Trigonal Na2AuClBr2 from first principles

This crystal was modelled from Ag2CuClBr2 (P3m1; itself made from AgBr by substitution) by replacing Ag by Li, then replacing Li by Na, then replacing Cu by Au.

Method
We optimised the atoms and lattice with plane-wave PBE in GPAW, keeping the symmetry. For comparison we relaxed it with the machine-learned potential PET-MAD-S 1.6 and PBEsol (VASP).

Computing times, on virtual CPUs of a shared server
Method | k-points | One run
PBE (GPAW) | 7×7×3 | 41 s on 2 CPUs
PBEsol (VASP) | 7×7×3 | not given
PET-MAD-S 1.6 | n/a | under 1 s on 1 CPU
One run is the wall time to compute the 6-atom cell from scratch, at fixed geometry with those k-points, plus any analysis of its bands, orbitals and charges, which differs between methods.

A machine-learned potential finds that this structure, once disturbed, distorts and gains at least 142 meV per atom. The formation energy's elemental references include the Br2 molecule. In PBE, the valence edge lies off the points of symmetry and was only roughly located, which at times puts the hole mass 10% or more off.

Structure
data_Na2AuClBr2
_symmetry_space_group_name_H-M 'P3m1'
_symmetry_Int_Tables_number 156
_cell_length_a 4.259
_cell_length_b 4.259
_cell_length_c 9.766
_cell_angle_alpha 90
_cell_angle_beta 90
_cell_angle_gamma 120
loop_
_atom_site_label
_atom_site_fract_x
_atom_site_fract_y
_atom_site_fract_z
Cl1 0 0 0.4981
Au1 0.3333 0.6667 0.3342
Br1 0.3333 0.6667 0.8333
Br2 0.6667 0.3333 0.1903
Na1 0 0 0.001
Na2 0.6667 0.3333 0.6432

Properties
Band gap (eV): PBE gives 1.24, PBEsol gives 1.16
Formation energy (eV/atom): PBE gives −1.070, PET-MAD-S 1.6 gives −1.248
Volume per atom (Å³): PBE gives 25.57, PET-MAD-S 1.6 gives 24.65, PBEsol gives 23.89
Harmonic-mean electron mass (m_e): PBE gives 0.352, PBEsol gives 0.325
Harmonic-mean hole mass (m_e): PBE gives 1.39, PBEsol gives 1.13

In PBE the gap is nearly direct; the valence edge is mainly Au d and Br p. mBJ in the program VASP has no result, as it failed a test of convergence.

Stability
At 0 K, PET-MAD-S 1.6 finds it unstable, with imaginary vibration at the zone centre (down to 55i cm⁻¹).